Relaxed structures: ZrTi3N4

A uniaxial stress strained ZrTi3N4 along [001]. Positive strain is tensile. The atoms and the rest of the lattice relaxed, so that the only stress is the imposed one.

ZrTi3N4 (Pm-3m), relaxed in revPBE (GPAW):
{"group": "Pm-3m", "cell": {"a": 4.375}, "sites": [["N", "1b", 0.5, 0.5, 0.5], ["N", "3d", 0, 0, 0.5], ["Ti", "3c", 0, 0.5, 0.5], ["Zr", "1a", 0, 0, 0]]}

ZrTi3N4 (Pm-3m), relaxed in RPBE (SIESTA):
{"group": "Pm-3m", "cell": {"a": 4.386}, "sites": [["N", "1b", 0.5, 0.5, 0.5], ["N", "3d", 0, 0, 0.5], ["Ti", "3c", 0, 0.5, 0.5], ["Zr", "1a", 0, 0, 0]]}

ZrTi3N4 (Pm-3m), -2% uniaxial strain along [001], relaxed in PBEsol (VASP):
{"group": "P4/mmm", "cell": {"a": 4.334, "c": 4.23}, "sites": [["N", "1b", 0, 0, 0.5], ["N", "1d", 0.5, 0.5, 0.5], ["N", "2f", 0, 0.5, 0], ["Ti", "1c", 0.5, 0.5, 0], ["Ti", "2e", 0, 0.5, 0.5], ["Zr", "1a", 0, 0, 0]]}

ZrTi3N4 (Pm-3m), -2% uniaxial strain along [001], relaxed in RPBE (SIESTA):
{"group": "P4/mmm", "cell": {"a": 4.405, "c": 4.298}, "sites": [["N", "1b", 0, 0, 0.5], ["N", "1d", 0.5, 0.5, 0.5], ["N", "2f", 0, 0.5, 0], ["Ti", "1c", 0.5, 0.5, 0], ["Ti", "2e", 0, 0.5, 0.5], ["Zr", "1a", 0, 0, 0]]}

ZrTi3N4 (Pm-3m), -1% uniaxial strain along [001], relaxed in PBEsol (VASP):
{"group": "P4/mmm", "cell": {"a": 4.326, "c": 4.273}, "sites": [["N", "1b", 0, 0, 0.5], ["N", "1d", 0.5, 0.5, 0.5], ["N", "2f", 0, 0.5, 0], ["Ti", "1c", 0.5, 0.5, 0], ["Ti", "2e", 0, 0.5, 0.5], ["Zr", "1a", 0, 0, 0]]}

ZrTi3N4 (Pm-3m), -1% uniaxial strain along [001], relaxed in RPBE (SIESTA):
{"group": "P4/mmm", "cell": {"a": 4.396, "c": 4.342}, "sites": [["N", "1b", 0, 0, 0.5], ["N", "1d", 0.5, 0.5, 0.5], ["N", "2f", 0, 0.5, 0], ["Ti", "1c", 0.5, 0.5, 0], ["Ti", "2e", 0, 0.5, 0.5], ["Zr", "1a", 0, 0, 0]]}

ZrTi3N4 (Pm-3m), +1% uniaxial strain along [001], relaxed in PBEsol (VASP):
{"group": "P4/mmm", "cell": {"a": 4.307, "c": 4.359}, "sites": [["N", "1b", 0, 0, 0.5], ["N", "1d", 0.5, 0.5, 0.5], ["N", "2f", 0, 0.5, 0], ["Ti", "1c", 0.5, 0.5, 0], ["Ti", "2e", 0, 0.5, 0.5], ["Zr", "1a", 0, 0, 0]]}

ZrTi3N4 (Pm-3m), +1% uniaxial strain along [001], relaxed in RPBE (SIESTA):
{"group": "P4/mmm", "cell": {"a": 4.377, "c": 4.43}, "sites": [["N", "1b", 0, 0, 0.5], ["N", "1d", 0.5, 0.5, 0.5], ["N", "2f", 0, 0.5, 0], ["Ti", "1c", 0.5, 0.5, 0], ["Ti", "2e", 0, 0.5, 0.5], ["Zr", "1a", 0, 0, 0]]}

ZrTi3N4 (Pm-3m), +2% uniaxial strain along [001], relaxed in PBEsol (VASP):
{"group": "P4/mmm", "cell": {"a": 4.299, "c": 4.403}, "sites": [["N", "1b", 0, 0, 0.5], ["N", "1d", 0.5, 0.5, 0.5], ["N", "2f", 0, 0.5, 0], ["Ti", "1c", 0.5, 0.5, 0], ["Ti", "2e", 0, 0.5, 0.5], ["Zr", "1a", 0, 0, 0]]}

ZrTi3N4 (Pm-3m), +2% uniaxial strain along [001], relaxed in revPBE (GPAW):
{"group": "P4/mmm", "cell": {"a": 4.358, "c": 4.463}, "sites": [["N", "1b", 0, 0, 0.5], ["N", "1d", 0.5, 0.5, 0.5], ["N", "2f", 0, 0.5, 0], ["Ti", "1c", 0.5, 0.5, 0], ["Ti", "2e", 0, 0.5, 0.5], ["Zr", "1a", 0, 0, 0]]}

ZrTi3N4 (Pm-3m), +2% uniaxial strain along [001], relaxed in RPBE (SIESTA):
{"group": "P4/mmm", "cell": {"a": 4.369, "c": 4.474}, "sites": [["N", "1b", 0, 0, 0.5], ["N", "1d", 0.5, 0.5, 0.5], ["N", "2f", 0, 0.5, 0], ["Ti", "1c", 0.5, 0.5, 0], ["Ti", "2e", 0, 0.5, 0.5], ["Zr", "1a", 0, 0, 0]]}

ZrTi3N4 (Pm-3m), +2% uniaxial strain along [001], other dimensions held, relaxed in PBEsol (VASP):
{"group": "P4/mmm", "cell": {"a": 4.316, "c": 4.403}, "sites": [["N", "1b", 0, 0, 0.5], ["N", "1d", 0.5, 0.5, 0.5], ["N", "2f", 0, 0.5, 0], ["Ti", "1c", 0.5, 0.5, 0], ["Ti", "2e", 0, 0.5, 0.5], ["Zr", "1a", 0, 0, 0]]}

ZrTi3N4 (Pm-3m), +2% uniaxial strain along [001], other dimensions held, relaxed in RPBE (SIESTA):
{"group": "P4/mmm", "cell": {"a": 4.386, "c": 4.474}, "sites": [["N", "1b", 0, 0, 0.5], ["N", "1d", 0.5, 0.5, 0.5], ["N", "2f", 0, 0.5, 0], ["Ti", "1c", 0.5, 0.5, 0], ["Ti", "2e", 0, 0.5, 0.5], ["Zr", "1a", 0, 0, 0]]}
